Relaxed structures: PuWC2

One point defect at a time was put into PuWC2: Pu vacancy; W-on-Pu antisite. The perfect cell has 32 atoms. In each cell the atoms and the lattice relaxed.

PuWC2 (Pnma), spin-polarized, relaxed in PBEsol (our DFT code):
{"group": "Pnma", "cell": {"a": 5.638, "b": 3.207, "c": 10.88}, "sites": [["C", "4c", 0.1654, 0.25, 0.2542], ["C", "4c", 0.2409, 0.25, 0.9902], ["Pu", "4c", 0.0812, 0.25, 0.6395], ["W", "4c", 0.082, 0.75, 0.8945]]}

PuWC2 (Pnma), spin-polarized, relaxed in r2SCAN (VASP):
{"group": "Pnma", "cell": {"a": 5.729, "b": 3.337, "c": 10.882}, "sites": [["C", "4c", 0.1667, 0.25, 0.2518], ["C", "4c", 0.2264, 0.25, 0.9852], ["Pu", "4c", 0.0821, 0.25, 0.6379], ["W", "4c", 0.0868, 0.75, 0.8924]]}

A neutral Pu vacancy in PuWC2 (Pnma), 32-atom cell, spin-polarized, relaxed in PBEsol (our DFT code):
31
Lattice="0 -6.4061 0 5.6444 -3.2031 -0.0031 -0.006 3.2031 10.7909" pbc="T T T"
C 4.152 -5.605 0.142
C 4.173 -2.402 0.125
W 3.297 -7.22 1.193
W 3.297 -3.991 1.193
Pu 0.519 -5.605 1.523
Pu 0.42 -2.402 1.513
C 4.721 -7.281 2.656
C 1.879 -3.945 2.721
C 4.721 -3.93 2.656
C 1.879 -0.86 2.721
Pu 3.282 -2.402 3.882
W 0.462 -4.027 4.251
W 0.462 -0.778 4.251
C 1.343 -2.402 5.26
C 1.303 0.801 5.258
C 4.324 -3.965 5.526
C 4.324 -0.84 5.526
W 5.162 -5.605 6.477
W 5.174 -2.402 6.571
Pu 2.371 -4.023 6.851
Pu 2.371 -0.782 6.851
C 3.751 -5.605 8.033
C 3.725 -2.402 8.039
C 0.927 -2.402 8.109
C 0.94 0.801 8.146
Pu 5.173 -4.011 9.284
Pu 5.173 -0.793 9.284
W 2.343 -2.402 9.651
W 2.353 0.801 9.656
C 1.457 -4.004 10.684
C 1.457 -0.8 10.684
